Relaxed structures: GaAl5Sb6

In GaAl5Sb6, one Al atom in 10 (site 2 of 3) was replaced by Si or Zn. All runs used one cell of 24 atoms, in which the atoms and the lattice relaxed.

GaAl5Sb6 (Pmm2), relaxed in r2SCAN+SOC (our DFT code):
{"group": "Pmm2", "cell": {"a": 4.366, "b": 13.096, "c": 6.161}, "sites": [["Al", "1b", 0, 0.5, 0.9996], ["Al", "2g", 0, 0.166, 0.0001], ["Al", "2h", 0.5, 0.3329, 0.4996], ["Ga", "1c", 0.5, 0, 0.5003], ["Sb", "1a", 0, 0, 0.2523], ["Sb", "1d", 0.5, 0.5, 0.7496], ["Sb", "2g", 0, 0.3331, 0.2495], ["Sb", "2h", 0.5, 0.1659, 0.7499]]}

Si substituting for Al (site 2 of 3) in GaAl5Sb6 (Pmm2), 1 in 10, relaxed in r2SCAN (VASP):
24
Lattice="-4.3887 -0.0015 -6.1391 4.3887 -0.0015 -6.1391 0 -13.1368 -0.0032" pbc="T T T"
Sb -0.012 -4.381 -10.755
Sb -0.017 -13.136 -10.746
Sb -0.033 -8.765 -10.715
Al -2.194 -8.77 -9.167
Al -2.194 -4.375 -9.205
Ga -2.194 -0.009 -9.206
Sb -2.194 -10.97 -7.658
Sb 2.194 -10.933 -7.697
Sb -2.194 -6.57 -7.656
Sb 2.194 -6.585 -7.693
Sb -2.194 -2.183 -7.666
Sb 2.194 -2.185 -7.703
Al 0.015 -2.182 -6.151
Al 4.374 -2.182 -6.151
Al 0.006 -10.944 -6.137
Al 4.382 -10.944 -6.137
Al 0.005 -6.582 -6.135
Al 4.384 -6.582 -6.135
Sb 0.017 -13.135 -4.607
Sb 0.033 -8.764 -4.576
Sb 0.012 -4.379 -4.616
Ga -2.194 -13.128 -3.097
Si -2.194 -8.759 -3.094
Al -2.194 -4.377 -3.095

Si substituting for Al (site 2 of 3) in GaAl5Sb6 (Pmm2), 1 in 10, relaxed in PBEsol (VASP):
24
Lattice="-4.3657 -0.0018 -6.1208 4.3657 -0.0018 -6.1208 0 -13.1365 -0.0037" pbc="T T T"
Al 0 -10.949 -12.237
Al 0.002 -6.581 -12.234
Sb -0.012 -13.138 -10.714
Sb -0.008 -8.766 -10.684
Sb -0.009 -4.379 -10.725
Si 2.183 -8.763 -9.181
Al -2.183 -4.369 -9.181
Al -2.183 -8.772 -9.14
Sb 2.183 -10.937 -7.677
Sb 2.183 -6.588 -7.67
Sb -2.183 -2.176 -7.651
Sb 2.183 -2.182 -7.684
Sb -2.183 -10.978 -7.648
Sb -2.183 -6.566 -7.644
Al 0 -10.948 -6.117
Al -0.002 -6.579 -6.113
Al 0.013 -2.182 -6.132
Al 4.352 -2.182 -6.132
Sb 0.012 -13.136 -4.593
Sb 0.008 -8.764 -4.564
Sb 0.009 -4.377 -4.604
Ga -2.183 -13.13 -3.082
Al -2.183 -4.376 -3.077
Ga 2.183 -0.01 -3.066

Zn substituting for Al (site 2 of 3) in GaAl5Sb6 (Pmm2), 1 in 10, relaxed in r2SCAN (VASP):
24
Lattice="-4.3562 -0.0132 -6.145 4.3562 -0.0132 -6.145 0 -13.126 -0.0279" pbc="T T T"
Al 0.001 -2.203 -12.275
Sb 0.003 -13.143 -10.77
Sb 0.024 -8.785 -10.773
Sb 0.004 -4.411 -10.765
Ga -2.178 -13.127 -9.231
Ga 2.178 -13.119 -9.212
Al -2.178 -4.399 -9.216
Al 2.178 -4.403 -9.196
Sb 2.178 -10.933 -7.751
Sb -2.178 -10.957 -7.706
Sb -2.178 -6.598 -7.695
Sb 2.178 -6.623 -7.732
Sb -2.178 -2.194 -7.69
Sb 2.178 -2.196 -7.69
Al 0.024 -10.936 -6.17
Al 4.333 -10.936 -6.17
Al 0.023 -6.593 -6.16
Al 4.333 -6.593 -6.16
Al -0.001 -2.19 -6.13
Sb -0.003 -13.13 -4.625
Sb -0.024 -8.771 -4.628
Sb -0.004 -4.398 -4.62
Al 2.178 -8.76 -3.127
Zn -2.178 -8.748 -3.105

Zn substituting for Al (site 2 of 3) in GaAl5Sb6 (Pmm2), 1 in 10, relaxed in PBEsol (VASP):
24
Lattice="-4.3428 -0.0166 -6.1246 4.3428 -0.0166 -6.1246 0 -13.0885 -0.0352" pbc="T T T"
Al 0.002 -2.201 -12.236
Sb 0.006 -13.11 -10.738
Sb 0.038 -8.767 -10.734
Sb 0.007 -4.405 -10.733
Ga -2.171 -13.095 -9.213
Ga 2.171 -13.083 -9.186
Al -2.171 -4.392 -9.19
Al 2.171 -4.396 -9.163
Sb -2.171 -10.934 -7.69
Sb 2.171 -10.9 -7.735
Sb -2.171 -6.588 -7.675
Sb 2.171 -6.62 -7.713
Sb -2.171 -2.19 -7.671
Sb 2.171 -2.19 -7.666
Al 0.024 -10.906 -6.156
Al 4.319 -10.906 -6.156
Al 0.024 -6.578 -6.143
Al 4.319 -6.578 -6.143
Al -0.002 -2.184 -6.111
Sb -0.006 -13.094 -4.613
Sb -0.038 -8.75 -4.61
Sb -0.007 -4.389 -4.608
Zn -2.171 -8.726 -3.093
Al 2.171 -8.738 -3.128

Zn substituting for Al (site 2 of 3) in GaAl5Sb6 (Pmm2), 1 in 10, relaxed in r2SCAN+SOC (our DFT code):
24
Lattice="-4.3504 0.0001 -6.1691 4.3504 0.0001 -6.1691 0 -13.0585 0.0002" pbc="T T T"
Al 0 -2.168 -12.322
Sb 0.005 -13.049 -10.778
Sb 0.028 -8.709 -10.792
Sb 0.004 -4.361 -10.798
Ga -2.175 -13.043 -9.242
Ga 2.175 -13.035 -9.222
Al -2.175 -4.361 -9.249
Al 2.175 -4.369 -9.235
Sb -2.175 -10.878 -7.709
Sb 2.175 -10.856 -7.739
Sb 2.175 -6.563 -7.742
Sb -2.175 -6.543 -7.711
Sb -2.175 -2.164 -7.715
Sb 2.175 -2.166 -7.712
Al 0.023 -10.869 -6.172
Al 4.328 -10.869 -6.172
Al 0.024 -6.552 -6.178
Al 4.327 -6.552 -6.178
Al 0 -2.168 -6.153
Sb -0.005 -13.049 -4.609
Sb -0.028 -8.709 -4.622
Sb -0.004 -4.361 -4.629
Zn -2.175 -8.71 -3.096
Al 2.175 -8.711 -3.125

Zn substituting for Al (site 2 of 3) in GaAl5Sb6 (Pmm2), 1 in 10, relaxed in LDA (CP2K):
24
Lattice="-4.2978 -0.0167 -6.0643 4.2978 -0.0167 -6.0643 0 -12.9426 -0.0354" pbc="T T T"
Al 0.002 -2.178 -12.117
Sb 0.005 -12.965 -10.639
Sb 0.032 -8.669 -10.63
Sb 0.007 -4.357 -10.626
Ga -2.149 -12.95 -9.122
Ga 2.149 -12.939 -9.1
Al -2.149 -4.344 -9.101
Al 2.149 -4.348 -9.076
Sb 2.149 -10.782 -7.654
Sb -2.149 -10.808 -7.613
Sb -2.149 -6.513 -7.598
Sb 2.149 -6.542 -7.632
Sb -2.149 -2.17 -7.593
Sb 2.149 -2.171 -7.589
Al 0.022 -10.783 -6.097
Al 4.275 -10.783 -6.097
Al 0.022 -6.504 -6.083
Al 4.276 -6.504 -6.083
Al -0.002 -2.162 -6.053
Sb -0.005 -12.948 -4.574
Sb -0.032 -8.653 -4.566
Sb -0.007 -4.34 -4.562
Zn -2.149 -8.628 -3.063
Al 2.149 -8.639 -3.096
